Relaxed structures: PdTe

Films of PdTe with (10-10) faces were cut to different thicknesses. Each has the bulk's composition, and bare surfaces. The in-plane lattice was held at the bulk's, and all atoms relaxed.

PdTe (P63/mmc), relaxed in rev-vdW-DF2 (CP2K):
{"group": "P6_3/mmc", "cell": {"a": 4.239, "c": 5.769}, "sites": [["Pd", "2a", 0, 0, 0], ["Te", "2c", "1/3", "2/3", 0.25]]}

The (10-10) surface of PdTe (P63/mmc), 3.6 Å film, relaxed in PBEsol (Quantum ESPRESSO):
4
Lattice="4.178 0 0 0 5.6216 0 0 0 15.4016" pbc="T T F"
Te 0 1.405 6.728
Pd 2.089 0 7.701
Pd 2.089 2.811 7.701
Te 0 4.216 8.674

The (10-10) surface of PdTe (P63/mmc), 3.6 Å film, relaxed in rev-vdW-DF2 (CP2K):
4
Lattice="4.2385 0 0 0 5.7686 0 0 0 15.4016" pbc="T T F"
Te 0 1.442 6.654
Pd 2.119 0 7.701
Pd 2.119 2.884 7.701
Te 0 4.326 8.748

The (10-10) surface of PdTe (P63/mmc), 7.2 Å film, relaxed in PBEsol (Quantum ESPRESSO):
8
Lattice="4.178 0 0 0 5.6216 0 0 0 19.0041" pbc="T T F"
Te 0 1.405 6.636
Pd 2.089 0.021 7.79
Pd 2.089 2.79 7.79
Te 0 4.216 8.759
Te 2.089 1.405 10.245
Pd 0 2.832 11.214
Pd 0 5.601 11.214
Te 2.089 4.216 12.369

The (10-10) surface of PdTe (P63/mmc), 7.2 Å film, relaxed in rev-vdW-DF2 (CP2K):
8
Lattice="4.2385 0 0 0 5.7686 0 0 0 19.0041" pbc="T T F"
Te 0 1.442 6.546
Pd 2.119 0.026 7.751
Pd 2.119 2.858 7.751
Te 0 4.326 8.757
Te 2.119 1.442 10.247
Pd 0 2.91 11.253
Pd 0 5.742 11.253
Te 2.119 4.326 12.459

The (10-10) surface of PdTe (P63/mmc), 10.8 Å film, relaxed in PBEsol (Quantum ESPRESSO):
12
Lattice="4.178 0 0 0 5.6216 0 0 0 22.6066" pbc="T T F"
Te 0 1.405 6.628
Pd 2.089 0.012 7.774
Pd 2.089 2.799 7.774
Te 0 4.216 8.815
Te 2.089 1.405 10.181
Pd 0 0 11.303
Pd 0 2.811 11.303
Te 2.089 4.216 12.426
Te 0 1.405 13.792
Pd 2.089 2.822 14.833
Pd 2.089 5.61 14.833
Te 0 4.216 15.979

The (10-10) surface of PdTe (P63/mmc), 10.8 Å film, relaxed in rev-vdW-DF2 (CP2K):
12
Lattice="4.2385 0 0 0 5.7686 0 0 0 22.6066" pbc="T T F"
Te 0 1.442 6.506
Pd 2.119 0.015 7.703
Pd 2.119 2.87 7.703
Te 0 4.326 8.776
Te 2.119 1.442 10.155
Pd 0 0 11.303
Pd 0 2.884 11.303
Te 2.119 4.326 12.451
Te 0 1.442 13.83
Pd 2.119 2.899 14.904
Pd 2.119 5.754 14.904
Te 0 4.326 16.1

The (10-10) surface of PdTe (P63/mmc), 14.4 Å film, relaxed in PBEsol (Quantum ESPRESSO):
16
Lattice="4.178 0 0 0 5.6216 0 0 0 26.2091" pbc="T T F"
Te 0 1.405 6.614
Pd 2.089 0.008 7.755
Pd 2.089 2.803 7.755
Te 0 4.216 8.805
Te 2.089 1.405 10.162
Pd 0 2.813 11.278
Pd 0 5.62 11.278
Te 2.089 4.216 12.478
Te 0 1.405 13.731
Pd 2.089 0.002 14.931
Pd 2.089 2.809 14.931
Te 0 4.216 16.047
Te 2.089 1.405 17.404
Pd 0 2.819 18.454
Pd 0 5.614 18.454
Te 2.089 4.216 19.595

The (10-10) surface of PdTe (P63/mmc), 14.4 Å film, relaxed in rev-vdW-DF2 (CP2K):
16
Lattice="4.2385 0 0 0 5.7686 0 0 0 26.2091" pbc="T T F"
Te 0 1.442 6.469
Pd 2.119 0.011 7.661
Pd 2.119 2.873 7.661
Te 0 4.326 8.742
Te 2.119 1.442 10.11
Pd 0 2.886 11.253
Pd 0 5.767 11.253
Te 2.119 4.326 12.467
Te 0 1.442 13.742
Pd 2.119 0.001 14.957
Pd 2.119 2.883 14.957
Te 0 4.326 16.099
Te 2.119 1.442 17.467
Pd 0 2.896 18.548
Pd 0 5.757 18.548
Te 2.119 4.326 19.74
